Crystal record: K2AgAuO4 (P-1)

K2AgAuO4 was derived from KAgO2 (P21/c; itself made from LiAgO2 by substitution) by replacing 50% of the Ag by Au in an ordered pattern.

The geometry is from PBEsol (VASP, 520 eV cutoff) under symmetry constraints. Single-point runs followed with the hybrid HSE06 (VASP). Values from the machine-learned potential SevenNet-l3i5+D3(BJ) follow a separate relaxation.

Computing times, on virtual CPUs of a shared server
Method | k-points | One run
PBEsol (VASP) | 4×6×4 | not given
r2SCAN (GPAW) | 4×6×4 | 6.5 min on 4 CPUs
HSE06 (VASP) | 2×4×3 | not given
SevenNet-l3i5+D3(BJ) | n/a | under 1 s on 1 CPU
One run is the wall time to compute the 8-atom cell from scratch, at fixed geometry with those k-points, plus any analysis of its bands, orbitals and charges, which differs between methods.

A machine-learned potential finds that this structure, once disturbed, distorts and gains at least 9 meV per atom. The HSE06 k-mesh misses a band edge, which was reached by a step of 0.24 eV along the PBEsol bands.

The crystal is triclinic (P-1). Its primitive cell in POSCAR format:
K2AgAuO4
1.0
5.8459 0.0248 0.0255
0.0161 3.8677 0.0416
-0.948 0.0558 5.4894
O K Au Ag
4 2 1 1
Direct
0.1797 0.6627 0.2396
0.8203 0.3373 0.7604
0.1698 0.8443 0.7361
0.8302 0.1557 0.2639
0.5 0 0.5
0.5 0.5 0
0 0 0
0 0.5 0.5

K has 4 O at 2.55 to 2.58 Å; Ag has 4 O at 2.02 to 2.04 Å; Au has 4 O at 2.00 to 2.01 Å.

Property | PBEsol | HSE06 | SevenNet-l3i5+D3(BJ)
Band gap (eV) | 0.22 | 1.66 | n/a
Formation energy (eV/atom) | −0.737 | n/a | −0.689
Volume per atom (Å³) | 15.52 | n/a | 15.62
Bulk modulus (GPa) | 61 | n/a | 54
Shear modulus (GPa) | 25 | n/a | 25
Debye temperature from elasticity (K) | 275 | n/a | 273

In GPAW, PBEsol gives a formation energy of −0.669 eV/atom.

At 0 K, PBEsol finds it unstable, with imaginary vibration at the zone centre (down to 64i cm⁻¹).